Relaxed structures: GeSiO4

In GeSiO4, a fraction x of the Ge atoms was replaced by Sn. Every composition used one cell of 12 atoms with 2 of these sites, and the atoms and the lattice relaxed.

GeSiO4 (P21), relaxed in PBE+D3(BJ) (VASP):
{"group": "P2_1", "cell": {"a": 4.953, "b": 4.977, "c": 6.918, "beta": 90.13}, "sites": [["Ge", "2a", 0.0721, 0.6841, 0.6289], ["O", "2a", 0.0243, 0.3366, 0.5909], ["O", "2a", 0.1045, 0.287, 0.1644], ["O", "2a", 0.4149, 0.7432, 0.6785], ["O", "2a", 0.4851, 0.6293, 0.0594], ["Si", "2a", 0.4271, 0.3197, 0.1209]]}

GeSiO4 (P21), relaxed in PBE (SIESTA):
{"group": "P2_1", "cell": {"a": 4.966, "b": 4.987, "c": 6.997, "beta": 90.22}, "sites": [["Ge", "2a", 0.0703, 0.6858, 0.6298], ["O", "2a", 0.0262, 0.3335, 0.5924], ["O", "2a", 0.1025, 0.2873, 0.1609], ["O", "2a", 0.4177, 0.742, 0.6783], ["O", "2a", 0.4836, 0.6325, 0.0617], ["Si", "2a", 0.4279, 0.319, 0.1202]]}

SnGeSi2O8 (P1), relaxed in PBEsol (GPAW) (doubtful):
12
Lattice="5.0173 -0.0098 -0.002 -0.0099 4.9984 0.0049 -0.0019 0.0066 7.2978" pbc="T T T"
O 2.459 3.143 0.375
Si 2.127 1.599 0.798
O 0.511 1.439 1.03
O 2.804 1.225 2.249
Sn 4.678 0.956 2.702
O 4.91 4.048 3.104
O 0.15 1.675 4.45
Ge 0.363 3.416 4.688
O 2.063 3.754 5.033
O 4.473 3.955 6.091
Si 2.873 4.107 6.417
O 2.622 0.652 6.867

SnGeSi2O8 (P1), relaxed in PBE+D3(BJ) (VASP):
12
Lattice="4.9825 -0.0131 0.0073 -0.0133 4.9398 0.0015 0.0116 0.0017 7.2115" pbc="T T T"
O 2.429 3.159 0.401
Si 2.087 1.611 0.782
O 0.472 1.429 0.967
O 2.728 1.204 2.239
Sn 4.623 0.915 2.672
O 4.88 3.93 3.061
O 0.175 1.602 4.435
Ge 0.397 3.343 4.643
O 2.091 3.7 4.966
O 4.481 3.901 6.046
Si 2.887 4.084 6.346
O 2.636 0.692 6.762

SnGeSi2O8 (P1), relaxed in PBE (SIESTA):
12
Lattice="5.0076 -0.0122 -0.0032 -0.0124 4.9473 0.0063 -0.0037 0.0086 7.3335" pbc="T T T"
O 2.434 3.175 0.413
Si 2.108 1.605 0.783
O 0.477 1.422 0.962
O 2.739 1.198 2.255
Sn 4.666 0.944 2.7
O 4.881 3.931 3.113
O 0.166 1.598 4.52
Ge 0.371 3.364 4.739
O 2.092 3.709 5.057
O 4.491 3.912 6.166
Si 2.879 4.091 6.455
O 2.644 0.713 6.857

SnSiO4 (P21), relaxed in PBE+D3(BJ) (VASP):
{"group": "P2_1", "cell": {"a": 5.219, "b": 4.278, "c": 7.726, "beta": 90.68}, "sites": [["O", "2a", 0.0437, 0.7573, 0.4027], ["O", "2a", 0.1111, 0.7478, 0.8669], ["O", "2a", 0.4487, 0.2624, 0.2953], ["O", "2a", 0.4645, 0.2995, 0.928], ["Si", "2a", 0.4148, 0.6697, 0.8878], ["Sn", "2a", 0.0831, 0.2632, 0.3506]]}

SnSiO4 (P21), relaxed in PBE (SIESTA):
{"group": "P2_1", "cell": {"a": 5.298, "b": 4.331, "c": 7.854, "beta": 90.07}, "sites": [["O", "2a", 0.0352, 0.7526, 0.4024], ["O", "2a", 0.12, 0.7503, 0.8677], ["O", "2a", 0.4388, 0.2651, 0.2923], ["O", "2a", 0.4665, 0.3039, 0.9287], ["Si", "2a", 0.4218, 0.6727, 0.8884], ["Sn", "2a", 0.073, 0.2553, 0.348]]}
